Relaxed structures: Mo2S3Se

One point defect at a time was put into Mo2S3Se: S vacancy (site 1 of 3); S vacancy (site 2 of 3); Mo-on-Se antisite. The perfect cell has 36 atoms. Its lattice was held, and the atoms relaxed.

Mo2S3Se (P-6m2), relaxed in rev-vdW-DF2 (VASP):
{"group": "P-6m2", "cell": {"a": 3.199, "c": 25.007}, "sites": [["Mo", "1c", "1/3", "2/3", 0], ["Mo", "1d", "1/3", "2/3", 0.5], ["Mo", "2i", "2/3", "1/3", 0.2456], ["S", "2h", "1/3", "2/3", 0.1833], ["S", "2h", "1/3", "2/3", 0.3079], ["S", "2i", "2/3", "1/3", 0.0623], ["Se", "2i", "2/3", "1/3", 0.4314]]}

A neutral S vacancy (site 1 of 3) in Mo2S3Se (P-6m2), 36-atom cell, relaxed in rev-vdW-DF2 (VASP):
{"group": "P31m", "cell": {"a": 5.541, "c": 25.007}, "sites": [["Mo", "1a", 0, 0, 0.2455], ["Mo", "1a", 0, 0, 0.7552], ["Mo", "2b", "1/3", "2/3", 0.2454], ["Mo", "2b", "1/3", "2/3", 0.7552], ["Mo", "3c", 0, 0.6643, 0.9993], ["Mo", "3c", 0, 0.6667, 0.5003], ["S", "1a", 0, 0, 0.059], ["S", "2b", "1/3", "2/3", 0.0621], ["S", "2b", "1/3", "2/3", 0.9371], ["S", "3c", 0, 0.6666, 0.3078], ["S", "3c", 0, 0.6666, 0.6928], ["S", "3c", 0, 0.667, 0.8175], ["S", "3c", 0, 0.667, 0.1831], ["Se", "1a", 0, 0, 0.4317], ["Se", "1a", 0, 0, 0.5689], ["Se", "2b", "1/3", "2/3", 0.4317], ["Se", "2b", "1/3", "2/3", 0.5689]]}

A neutral S vacancy (site 2 of 3) in Mo2S3Se (P-6m2), 36-atom cell, relaxed in rev-vdW-DF2 (VASP):
{"group": "P31m", "cell": {"a": 5.541, "c": 25.007}, "sites": [["Mo", "1a", 0, 0, 0.5], ["Mo", "1a", 0, 0, 0.9995], ["Mo", "2b", "1/3", "2/3", 0.5001], ["Mo", "2b", "1/3", "2/3", 0.9994], ["Mo", "3c", 0, 0.3333, 0.2452], ["Mo", "3c", 0, 0.3356, 0.7551], ["S", "1a", 0, 0, 0.1829], ["S", "1a", 0, 0, 0.3076], ["S", "1a", 0, 0, 0.6953], ["S", "2b", "1/3", "2/3", 0.1829], ["S", "2b", "1/3", "2/3", 0.3076], ["S", "2b", "1/3", "2/3", 0.6923], ["S", "2b", "1/3", "2/3", 0.8173], ["S", "3c", 0, 0.333, 0.9371], ["S", "3c", 0, 0.3334, 0.0618], ["Se", "3c", 0, 0.333, 0.5686], ["Se", "3c", 0, 0.3335, 0.4315]]}

A neutral Mo-on-Se antisite in Mo2S3Se (P-6m2), 36-atom cell, spin-polarized, relaxed in rev-vdW-DF2 (VASP):
{"group": "P31m", "cell": {"a": 5.541, "c": 25.007}, "sites": [["Mo", "1a", 0, 0, 0.2479], ["Mo", "1a", 0, 0, 0.4197], ["Mo", "1a", 0, 0, 0.754], ["Mo", "2b", "1/3", "2/3", 0.2489], ["Mo", "2b", "1/3", "2/3", 0.754], ["Mo", "3c", 0, 0.6667, 0.0014], ["Mo", "3c", 0, 0.6796, 0.4972], ["S", "1a", 0, 0, 0.0638], ["S", "1a", 0, 0, 0.9391], ["S", "2b", "1/3", "2/3", 0.0637], ["S", "2b", "1/3", "2/3", 0.9391], ["S", "3c", 0, 0.6651, 0.1864], ["S", "3c", 0, 0.6665, 0.6916], ["S", "3c", 0, 0.6667, 0.8163], ["S", "3c", 0, 0.6702, 0.311], ["Se", "1a", 0, 0, 0.5676], ["Se", "2b", "1/3", "2/3", 0.4271], ["Se", "2b", "1/3", "2/3", 0.5653]]}
